Relaxed structures: Pt4SeS7

Sheets with different numbers of (0001) layers were taken from layered Pt4SeS7, stacked as in the bulk. Each sheet stands free in vacuum, and its atoms and in-plane lattice relaxed.

Pt4SeS7 (P3m1), relaxed in r2SCAN+D3(BJ) (VASP):
{"group": "P3m1", "cell": {"a": 7.144, "c": 5.117}, "sites": [["Pt", "1c", "2/3", "1/3", 0], ["Pt", "3d", 0.1683, 0.3367, 0.0027], ["S", "1b", "1/3", "2/3", 0.2507], ["S", "3d", 0.0015, 0.5007, 0.7654], ["S", "3d", 0.3334, 0.1667, 0.2363], ["Se", "1a", 0, 0, 0.7361]]}

A sheet of Pt4SeS7 (P3m1), 1 layer, relaxed in r2SCAN+D3(BJ) (VASP):
12
Lattice="7.0884 0 0 -3.5442 6.1387 0 0 0 15.6095" pbc="T T F"
Se 0 2.046 6.455
S 3.544 2.052 6.615
S -1.777 5.112 6.615
S 1.777 5.112 6.615
Pt 3.544 0 7.841
Pt 1.788 3.079 7.848
Pt 5.3 3.079 7.848
Pt 3.544 6.12 7.848
S 1.769 1.025 9.07
S 5.32 1.025 9.07
S 0 4.089 9.07
S 3.544 4.092 9.132

A sheet of Pt4SeS7 (P3m1), 2 layers, relaxed in r2SCAN+D3(BJ) (VASP):
24
Lattice="7.112 0 0 -3.556 6.1592 0 0 0 20.3229" pbc="T T F"
Se 0 2.053 6.219
S 3.556 2.064 6.377
S -1.787 5.127 6.377
S 1.787 5.127 6.377
Pt 3.556 0 7.598
Pt 1.794 3.089 7.613
Pt 5.318 3.089 7.613
Pt 3.556 6.14 7.613
S 1.779 1.026 8.813
S 5.333 1.026 8.813
S 0 4.108 8.813
S 3.556 4.106 8.881
Se 0 2.053 11.43
S 3.556 2.059 11.582
S -1.783 5.13 11.582
S 1.783 5.13 11.582
Pt 3.556 0 12.791
Pt 1.795 3.09 12.798
Pt 5.316 3.09 12.798
Pt 3.556 6.139 12.798
S 1.774 1.029 14.019
S 5.338 1.029 14.019
S 0 4.102 14.019
S 3.556 4.106 14.087

A sheet of Pt4SeS7 (P3m1), 2 layers, relaxed in PBE+D3(BJ) (VASP):
24
Lattice="7.1527 0 0 -3.5763 6.1944 0 0 0 20.3229" pbc="T T F"
Se 0 2.065 6.432
S 3.576 2.076 6.6
S -1.798 5.156 6.6
S 1.798 5.156 6.6
Pt 3.576 0 7.817
Pt 1.805 3.107 7.833
Pt 5.347 3.107 7.833
Pt 3.576 6.174 7.833
S 1.788 1.032 9.015
S 5.364 1.032 9.015
S 0 4.13 9.015
S 3.576 4.13 9.087
Se 0 2.065 11.23
S 3.576 2.071 11.379
S -1.794 5.159 11.379
S 1.794 5.159 11.379
Pt 3.576 0 12.569
Pt 1.808 3.109 12.58
Pt 5.344 3.109 12.58
Pt 3.576 6.171 12.58
S 1.785 1.034 13.795
S 5.368 1.034 13.795
S 0 4.126 13.795
S 3.576 4.13 13.873
